Relaxed structures: TiTa2W2Mo4

Films of TiTa2W2Mo4 were cut with (001) or (100) faces. Each has the bulk's composition, and bare surfaces. Indices refer to the conventional cell of the ordered crystal (C2/m). The in-plane lattice was held at the bulk's, and all atoms relaxed.

TiTa2W2Mo4 (C2/m), relaxed in PBEsol:
{"group": "C2/m", "cell": {"a": 13.477, "b": 3.158, "c": 7.058, "beta": 108.33}, "sites": [["Mo", "4i", 0.0585, 0.5, 0.3316], ["Mo", "4i", 0.2186, 0, 0.3318], ["Ta", "4i", 0.1094, 0, 0.6662], ["Ti", "2a", 0, 0, 0], ["W", "4i", 0.1702, 0.5, 0.0043]]}

The (001) surface of TiTa2W2Mo4 (C2/m), 13.4 Å film, relaxed in r2SCAN:
18
Lattice="6.9737 0.0026 0 -0.7251 3.0937 0 0 0 24.1729" pbc="T T F"
Mo 4.368 1.024 6.545
Ta 6.23 3.092 6.509
Mo 1.936 2.086 6.564
W 2.198 0.515 8.68
W -0.301 1.561 8.727
Ti 4.075 2.587 8.733
Mo 4.487 1.052 10.958
Ta 1.895 2.076 10.974
Mo 6.238 3.094 10.955
Mo 2.202 0.516 13.215
Mo -0.274 1.568 13.218
Ta 4.069 2.586 13.199
W 0.016 0.004 15.445
Ti 1.889 2.075 15.44
W 4.491 1.053 15.493
Mo 2.321 0.544 17.628
Mo 4.028 2.576 17.609
Ta -0.266 1.57 17.663

The (001) surface of TiTa2W2Mo4 (C2/m), 13.4 Å film, relaxed in PBEsol:
18
Lattice="6.921 0.0003 0 -0.7206 3.0747 0 0 0 24.1729" pbc="T T F"
Ta 6.191 3.073 6.531
Mo 4.345 1.018 6.587
Mo 1.917 2.071 6.598
W 2.186 0.512 8.704
W -0.303 1.551 8.743
Ti 4.048 2.57 8.752
Mo 4.45 1.043 10.961
Ta 1.877 2.062 10.983
Mo 6.194 3.073 10.963
Mo 2.189 0.513 13.212
Mo -0.276 1.557 13.209
Ta 4.041 2.569 13.19
W 0.02 0.005 15.43
Ti 1.87 2.06 15.421
W 4.452 1.043 15.469
Mo 2.294 0.538 17.586
Ta -0.273 1.558 17.642
Mo 4.001 2.559 17.575

The (100) surface of TiTa2W2Mo4 (C2/m), 12.8 Å film, relaxed in r2SCAN:
18
Lattice="3.1775 0 0 0 7.0985 0 0 0 24.9894" pbc="T T F"
Mo 1.589 3.737 6.633
W 0 5.615 7.12
Ta 1.589 0.684 7.84
Mo 0 2.883 8.511
Ti 1.589 4.975 9.322
Mo 0 7.072 10.001
Ta 1.589 2.115 10.67
W 0 4.273 11.49
Mo 1.589 6.402 12.098
Mo 0 1.402 12.892
W 1.589 3.531 13.499
Ta 0 5.689 14.32
Mo 1.589 0.731 14.988
Ti 0 2.828 15.667
Mo 1.589 4.921 16.479
Ta 0 0.021 17.149
W 1.589 2.188 17.87
Mo 0 4.066 18.356

The (100) surface of TiTa2W2Mo4 (C2/m), 12.8 Å film, relaxed in PBEsol:
18
Lattice="3.158 0 0 0 7.0577 0 0 0 24.9894" pbc="T T F"
Mo 1.579 3.691 6.686
W 0 5.577 7.172
Ta 1.579 0.676 7.863
Mo 0 2.859 8.555
Ti 1.579 4.948 9.342
Mo 0 7.03 10.017
Ta 1.579 2.097 10.688
W 0 4.247 11.491
Mo 1.579 6.363 12.104
Mo 0 1.395 12.885
W 1.579 3.512 13.498
Ta 0 5.662 14.302
Mo 1.579 0.729 14.973
Ti 0 2.811 15.647
Mo 1.579 4.899 16.435
Ta 0 0.025 17.126
W 1.579 2.182 17.818
Mo 0 4.068 18.303
